InSc2BSb4 (P-4m2)

InSc2BSb4 was built from InGa2BN4 (P-4m2; itself made from BN by substitution) by replacing N by Sb, then replacing Ga by Sc.

How was it computed?
We optimised the atoms and lattice with plane-wave r2SCAN in VASP, keeping the symmetry. We then ran revTPSS (VASP) on the result. For comparison we relaxed it with PBEsol (VASP) and the machine-learned potential PET-OMat-S.

Computing times, on virtual CPUs of a shared Intel Xeon server
Method | k-points | One run
r2SCAN (VASP) | 9×9×3 | not given
r2SCAN (GPAW) | 9×9×3 | 3.6 min on 8 CPUs
PBEsol (VASP) | 9×9×3 | not given
MS-PBEl (VASP) | 9×9×3 | not given
revTPSS (VASP) | 9×9×3 | not given
PET-OMat-S | n/a | under 1 s on 1 CPU
One run is the wall time to compute the 8-atom cell from scratch, at fixed geometry with those k-points, plus any analysis of its bands, orbitals and charges, which differs between methods.

A machine-learned potential finds that this structure, once disturbed, distorts and gains at least 260 meV per atom. The density of states is a broadened average over interpolated bands, and can be 20% or more from the value at the Fermi level itself.

Where are the atoms?
Tetragonal, P-4m2 (No. 115), with a = 4.245 Å, c = 13.649 Å
B 1a (0, 0, 0)
Sb 2g (0, 1/2, 0.0913), 2g (1/2, 0, 0.3684)
Sc 2f (1/2, 1/2, 0.2324)
In 1d (0, 0, 1/2)

What does the calculation predict?
Method | Formation energy (eV/atom) | Volume per atom (Å³) | Density of states at E_F (states/eV per atom)
r2SCAN | −0.031 | 30.74 | 0.15
PBEsol | 0.124 | 29.33 | 0.32
PET-OMat-S | 0.083 | 30.80 | n/a
revTPSS | n/a | n/a | 0.22

It has no band gap in r2SCAN, and the states at the Fermi level are mainly Sc d and Sb p.

What is known of its stability?
At 0 K, PET-OMat-S finds a vibration that is very soft or unstable.